Relaxed structures: ScPO4

In ScPO4, a fraction x of the P atoms was replaced by As. Every composition used one cell of 12 atoms with 2 of these sites, and the atoms and the lattice relaxed.

ScPO4 (I41/amd), relaxed in optB88-vdW (SIESTA):
{"group": "I4_1/amd", "origin": 2, "cell": {"a": 6.596, "c": 5.862}, "sites": [["O", "16h", 0, 0.0678, 0.7045], ["P", "4a", 0, 0.25, 0.875], ["Sc", "4b", 0, 0.25, 0.375]]}

Sc2AsPO8 (I-4m2), relaxed in LDA (GPAW):
{"group": "I-4m2", "cell": {"a": 6.593, "c": 5.91}, "sites": [["As", "2d", 0, 0.5, 0.75], ["O", "8i", 0, 0.1805, 0.3324], ["O", "8i", 0, 0.3102, 0.9419], ["P", "2b", 0, 0, 0.5], ["Sc", "2a", 0, 0, 0], ["Sc", "2c", 0, 0.5, 0.25]]}

Sc2AsPO8 (I-4m2), relaxed in optB88-vdW (SIESTA):
{"group": "I-4m2", "cell": {"a": 6.697, "c": 6.041}, "sites": [["As", "2d", 0, 0.5, 0.75], ["O", "8i", 0, 0.1799, 0.3331], ["O", "8i", 0, 0.3106, 0.9436], ["P", "2b", 0, 0, 0.5], ["Sc", "2a", 0, 0, 0], ["Sc", "2c", 0, 0.5, 0.25]]}

ScAsO4 (I41/amd), relaxed in optB88-vdW (SIESTA):
{"group": "I4_1/amd", "origin": 2, "cell": {"a": 6.773, "c": 6.231}, "sites": [["As", "4a", 0, 0.25, 0.875], ["O", "16h", 0, 0.0627, 0.6849], ["Sc", "4b", 0, 0.25, 0.375]]}
